Relaxed structures: Nb3VTe8

Sheets with different numbers of (0001) layers were taken from layered Nb3VTe8, stacked as in the bulk. Each sheet stands free in vacuum, and its atoms and in-plane lattice relaxed.

Nb3VTe8 (R-3m), spin-polarized, not the ground state, relaxed in r2SCAN+D3(BJ) (VASP):
{"group": "R-3m", "cell": {"a": 7.355, "c": 21.026}, "sites": [["Nb", "9d", 0, 0.5, 0.5], ["Te", "6c", 0, 0, 0.2532], ["Te", "18h", 0.0052, 0.5026, 0.2518], ["V", "3b", 0, 0, 0.5]]}

A sheet of Nb3VTe8 (R-3m), 1 layer, spin-polarized, not the ground state, relaxed in rVV10 (our DFT code):
12
Lattice="7.4386 0 0 -3.7193 6.442 0 0 0 16.7123" pbc="T T F"
Te 3.719 2.147 6.493
Te 0 2.194 6.54
Te -1.819 5.345 6.54
Te 1.819 5.345 6.54
Nb 1.86 1.074 8.356
Nb 5.579 1.074 8.356
V 0 4.295 8.356
Nb 3.719 4.295 8.356
Te 0 0 10.219
Te -1.819 3.244 10.172
Te 1.819 3.244 10.172
Te 0 6.395 10.172

A sheet of Nb3VTe8 (R-3m), 1 layer, spin-polarized, not the ground state, relaxed in r2SCAN+D3(BJ) (VASP):
12
Lattice="7.3683 0 0 -3.6841 6.3811 0 0 0 16.7123" pbc="T T F"
Te 3.684 2.127 6.532
Te 0 2.162 6.567
Te -1.811 5.3 6.567
Te 1.811 5.3 6.567
Nb 1.842 1.064 8.356
Nb 5.526 1.064 8.356
V 0 4.254 8.356
Nb 3.684 4.254 8.356
Te -1.811 3.208 10.145
Te 1.811 3.208 10.145
Te 0 6.346 10.145
Te 0 0 10.18

A sheet of Nb3VTe8 (R-3m), 2 layers, spin-polarized, not the ground state, relaxed in rVV10 (our DFT code):
24
Lattice="7.4439 0 0 -3.7219 6.4466 0 0 0 23.7705" pbc="T T F"
Te 3.722 2.149 6.489
Te 0 2.198 6.538
Te -1.819 5.348 6.538
Te 1.819 5.348 6.538
Nb 1.86 1.074 8.354
Nb 5.584 1.074 8.354
V 0 4.298 8.361
Nb 3.722 4.299 8.354
Te 0 0 10.208
Te -1.825 3.244 10.17
Te 1.825 3.244 10.17
Te 0 6.405 10.17
Te 1.825 1.054 13.601
Te 5.619 1.054 13.601
Te 0 4.298 13.563
Te 3.722 4.339 13.601
V 0 0 15.41
Nb -1.86 3.224 15.417
Nb 1.86 3.224 15.417
Nb 0 6.446 15.417
Te 0 2.1 17.232
Te -1.903 5.397 17.232
Te 1.903 5.397 17.232
Te 3.722 2.149 17.281

A sheet of Nb3VTe8 (R-3m), 2 layers, spin-polarized, not the ground state, relaxed in r2SCAN+D3(BJ) (VASP):
24
Lattice="7.3625 0 0 -3.6812 6.3761 0 0 0 23.7705" pbc="T T F"
Te 3.681 2.125 6.549
Te 0 2.162 6.587
Te -1.809 5.295 6.587
Te 1.809 5.295 6.587
Nb 1.84 1.063 8.377
Nb 5.522 1.063 8.377
V 0 4.251 8.383
Nb 3.681 4.251 8.377
Te 0 0 10.193
Te -1.813 3.204 10.166
Te 1.813 3.204 10.166
Te 0 6.344 10.166
Te 1.813 1.047 13.604
Te 5.55 1.047 13.604
Te 0 4.251 13.578
Te 3.681 4.283 13.604
V 0 0 15.388
Nb 3.681 0 15.394
Nb -1.84 3.188 15.394
Nb 1.84 3.188 15.394
Te 0 2.088 17.184
Te 3.681 2.125 17.222
Te -1.873 5.332 17.184
Te 1.873 5.332 17.184

A sheet of Nb3VTe8 (R-3m), 3 layers, spin-polarized, not the ground state, relaxed in rVV10 (our DFT code):
36
Lattice="7.4483 0 0 -3.7242 6.4504 0 0 0 30.8287" pbc="T T F"
Te 3.724 2.15 6.508
Te 0 2.198 6.558
Te -1.82 5.351 6.558
Te 1.82 5.351 6.558
Nb 1.862 1.075 8.373
Nb 5.586 1.075 8.373
V 0 4.3 8.379
Nb 3.724 4.3 8.373
Te 0 0 10.224
Te -1.826 3.246 10.187
Te 1.826 3.246 10.187
Te 0 6.409 10.187
Te 1.824 1.053 13.599
Te 5.624 1.053 13.599
Te 0 4.3 13.561
Te 3.724 4.344 13.599
V 0 0 15.414
Nb 3.724 0 15.414
Nb -1.862 3.225 15.414
Nb 1.862 3.225 15.414
Te 0 2.106 17.229
Te -1.9 5.397 17.229
Te 1.9 5.397 17.229
Te 3.724 2.15 17.268
Te 0 0 20.604
Te 3.724 0.042 20.641
Te 1.898 3.204 20.641
Te 5.55 3.204 20.641
V 3.724 2.15 22.449
Nb 0 2.15 22.456
Nb -1.862 5.375 22.456
Nb 1.862 5.375 22.456
Te 1.904 1.099 24.271
Te 5.544 1.099 24.271
Te 0 4.3 24.32
Te 3.724 4.252 24.271

A sheet of Nb3VTe8 (R-3m), 3 layers, spin-polarized, not the ground state, relaxed in r2SCAN+D3(BJ) (VASP):
36
Lattice="7.3607 0 0 -3.6803 6.3745 0 0 0 30.8287" pbc="T T F"
Te 3.68 2.125 6.56
Te 0 2.161 6.597
Te -1.809 5.294 6.597
Te 1.809 5.294 6.597
Nb 1.84 1.062 8.388
Nb 5.521 1.062 8.388
V 0 4.25 8.391
Nb 3.68 4.25 8.388
Te 0 0 10.205
Te -1.812 3.204 10.176
Te 1.812 3.204 10.176
Te 0 6.342 10.176
Te 1.811 1.045 13.625
Te 5.55 1.045 13.625
Te 0 4.25 13.597
Te 3.68 4.284 13.625
V 0 0 15.414
Nb 3.68 0 15.414
Nb -1.84 3.187 15.414
Nb 1.84 3.187 15.414
Te 0 2.091 17.204
Te 3.68 2.125 17.232
Te -1.87 5.329 17.204
Te 1.87 5.329 17.204
Te 0 0 20.623
Te 3.68 0.033 20.652
Te 1.869 3.171 20.652
Te 5.492 3.171 20.652
Nb 0 2.124 22.441
V 3.68 2.125 22.438
Nb -1.841 5.312 22.441
Nb 1.841 5.312 22.441
Te 1.872 1.081 24.232
Te 5.489 1.081 24.232
Te 3.68 4.213 24.232
Te 0 4.25 24.268
